Orthorhombic Pb5Sn3S4Se4 from first principles

The starting structure is that of PbSe (Fm-3m), with 3/8 of the Pb replaced by Sn and 1/2 of the Se replaced by S in one ordered arrangement.

Method
The geometry is from r2SCAN (our DFT code, 500 eV cutoff) under symmetry constraints. Values from PBEsol (our DFT code), the machine-learned potential MACE-MPA-0 and the hybrid HSE06 (our DFT code) follow a separate relaxation.

Computing times, on virtual CPUs of a shared AMD EPYC server
Method | k-points | One run
r2SCAN (our DFT code) | 4×4×2 | 2.3 min on 1 CPU
r2SCAN (VASP) | 4×4×2 | not given
PBEsol (our DFT code) | 4×4×2 | 73 s on 1 CPU
r2SCAN+rVV10 (our DFT code) | 4×4×2 | 72 s on 2 CPUs
HSE06 (our DFT code) | 2×2×1 | 82 s on 1 CPU
MACE-MPA-0 | n/a | under 1 s on 1 CPU
One run is the wall time to compute the 16-atom cell from scratch, at fixed geometry with those k-points, plus any analysis of its bands, orbitals and charges, which differs between methods. Semilocal runs correct the energies, forces and stresses of HSE06 (our DFT code) for a coarse k-mesh, and a single run's time leaves them out.

The formation energy's elemental references include the S8 molecule.

Structure
data_Pb5Sn3S4Se4
_symmetry_space_group_name_H-M 'Pmm2'
_symmetry_Int_Tables_number 25
_cell_length_a 6.024
_cell_length_b 6.037
_cell_length_c 12.225
_cell_angle_alpha 90
_cell_angle_beta 90
_cell_angle_gamma 90
loop_
_atom_site_label
_atom_site_fract_x
_atom_site_fract_y
_atom_site_fract_z
S1 0.5 0.5 0.7608
S2 0.5 0 0.4845
S3 0 0.5 0.9947
S4 0 0 0.7678
Se1 0 0 0.2611
Se2 0.5 0.5 0.266
Se3 0.5 0 0.9875
Se4 0 0.5 0.4989
Sn1 0 0 0.9855
Sn2 0.5 0.5 0.4938
Sn3 0.5 0 0.2686
Pb1 0 0.5 0.7539
Pb2 0 0 0.4972
Pb3 0 0.5 0.2383
Pb4 0.5 0.5 0.9895
Pb5 0.5 0 0.7519

Properties
Method | Formation energy (eV/atom)
r2SCAN | −0.569
PBEsol | −0.499
MACE-MPA-0 | −0.502
HSE06 | −0.493

Stability
The polar vibrations of monochalcogenides of Ge, Sn or Pb are sensitive to the pseudopotential, the basis and, with a narrow gap or none, the k-mesh. Under one functional, two programs can differ on them by tens of cm⁻¹, and even on whether the cell is stable, so a difference between methods needn't come from the functional. At 0 K, PBEsol finds it unstable, with imaginary vibration at the zone centre (down to 79i cm⁻¹).